Computed properties of In5AlAs3Sb3 (Amm2)

The starting structure is that of InSb (Cmcm), with 1/2 of the Sb replaced by As and 1/6 of the In replaced by Al in one ordered arrangement.

Method
PBEsol: plane-wave DFT (our DFT code), gave the structure
HSE06: hybrid DFT (our DFT code), at the PBEsol geometry
MACE-MPA-0: machine-learned potential, relaxed for itself

Computing times, on virtual CPUs of a shared AMD EPYC server
Method | k-points | One run
PBEsol (our DFT code) | 2×8×8 | 2 min on 1 CPU
r2SCAN (VASP) | 2×8×8 | not given
HSE06 (our DFT code) | 2×8×8 | 1.8 min on 8 CPUs
HSE03 (our DFT code) | 2×8×8 | 2.1 min on 8 CPUs
MACE-MPA-0 | n/a | under 1 s on 1 CPU
One run is the wall time to compute the 12-atom cell from scratch, at fixed geometry with those k-points, plus any analysis of its bands, orbitals and charges, which differs between methods.

HSE06 tends to make a metal's bands too wide and its moments too large, so a GGA is often nearer to measurement. The density of states is a broadened average over interpolated bands, and can be 20% or more from the value at the Fermi level itself. A review of the runs doubts the volume per atom and density of states from r2SCAN (VASP) and MACE-MPA-0, as this method may have relaxed the cell to another structure than the given one.

Structure
data_In5AlAs3Sb3
_symmetry_space_group_name_H-M 'Amm2'
_symmetry_Int_Tables_number 38
_cell_length_a 17.256
_cell_length_b 5.716
_cell_length_c 5.933
_cell_angle_alpha 90
_cell_angle_beta 90
_cell_angle_gamma 90
loop_
_atom_site_label
_atom_site_fract_x
_atom_site_fract_y
_atom_site_fract_z
Al1 0.5 0 0.1231
As1 0 0 0.4464
As2 0.1702 0 0.0552
In1 0 0 0.9483
In2 0.3481 0 0.405
In3 0.1575 0 0.5464
Sb1 0.5 0 0.6454
Sb2 0.3187 0 0.9117

Stability
At 0 K, PBEsol finds a vibration that is very soft or unstable.

Properties
Formation energy (eV/atom): PBEsol gives 0.000, MACE-MPA-0 gives −0.002
Volume per atom (Å³): PBEsol gives 24.38, MACE-MPA-0 gives 26.09
Bulk modulus (GPa): MACE-MPA-0 gives 45
Density of states within 0.4 eV of E_F (states/eV per atom): PBEsol gives 0.35, HSE06 gives 0.28
Highest phonon at Γ (cm⁻¹): PBEsol gives 200, MACE-MPA-0 gives 187

It has no band gap in PBEsol, and the states at the Fermi level are mainly In p, As p and Sb p. It has none in HSE06 or HSE03 either. PBEsol in the program VASP has no result, as its relaxation didn't settle in 14 steps.